Monoclinic IrRhPt4Al4 from first principles

This crystal was modelled from RhPt2Ga2 (P-3m1) by replacing Ga by Al, then replacing 50% of the Rh by Ir in an ordered pattern.

Method
The geometry is from r2SCAN (our DFT code, 500 eV cutoff) under symmetry constraints. Values from the hybrid HSE06 (our DFT code), PBEsol (our DFT code) and the machine-learned potential MACE-MPA-0 follow a separate relaxation.

Computing times, on virtual CPUs of a shared AMD EPYC server
Method | k-points | One run
r2SCAN (our DFT code) | 8×8×8 | 3.2 min on 1 CPU
PBEsol (our DFT code) | 8×8×8 | 2.5 min on 1 CPU
r2SCAN+rVV10 (VASP) | 8×8×8 | not given
TM (VASP) | 8×8×8 | not given
HSE06 (our DFT code) | 8×8×8 | 2.7 min on 12 CPUs
MACE-MPA-0 | n/a | under 1 s on 1 CPU
PBEsol+DMFT (w2dynamics) | 10×10×10 | not given
One run is the wall time to compute the 10-atom cell from scratch, at fixed geometry with those k-points, plus any analysis of its bands, orbitals and charges, which differs between methods. DMFT's k-points and times are for primitive cells, which can have fewer atoms, and one run covers its bands and all the iterations of its loop.

HSE06 tends to make a metal's bands too wide and its moments too large, so a GGA is often nearer to measurement. The density of states is a broadened average over interpolated bands, and can be 20% or more from the value at the Fermi level itself.

Structure
data_IrRhPt4Al4
_symmetry_space_group_name_H-M 'C2/m'
_symmetry_Int_Tables_number 12
_cell_length_a 12.532
_cell_length_b 4.107
_cell_length_c 7.113
_cell_angle_alpha 90
_cell_angle_beta 124.57
_cell_angle_gamma 90
loop_
_atom_site_label
_atom_site_fract_x
_atom_site_fract_y
_atom_site_fract_z
Al1 0.4114 0 0.0784
Al2 0.0886 0 0.4223
Ir1 0 0 0
Rh1 0 0.5 0.5
Pt1 0.8329 0 0.166
Pt2 0.3319 0 0.6656

Properties
Formation energy (eV/atom): r2SCAN gives −0.898, HSE06 gives −1.016, PBEsol gives −0.797, MACE-MPA-0 gives −0.809
Volume per atom (Å³): r2SCAN gives 15.07, HSE06 gives 14.97, PBEsol gives 14.96, MACE-MPA-0 gives 15.49
Bulk modulus (GPa): PBEsol gives 196, MACE-MPA-0 gives 177
Density of states within 0.4 eV of E_F (states/eV per atom): r2SCAN gives 0.22, HSE06 gives 0.19, PBEsol gives 0.24
Shear modulus (GPa): PBEsol gives 82, MACE-MPA-0 gives 59
Debye temperature from elasticity (K): PBEsol gives 339, MACE-MPA-0 gives 289

It has no band gap in r2SCAN. It has none in HSE06 either. Dynamical mean-field theory (PBEsol+DMFT in w2dynamics; U = 4.5 eV and J = 0.67 eV on Rh d) describes the paramagnet at 600 K. Such results depend on U and J. The paramagnet is a Fermi liquid. It has a mass enhancement of 1.0 and no large unscreened d moment.

Stability
At 0 K, r2SCAN finds no imaginary vibration at the zone centre.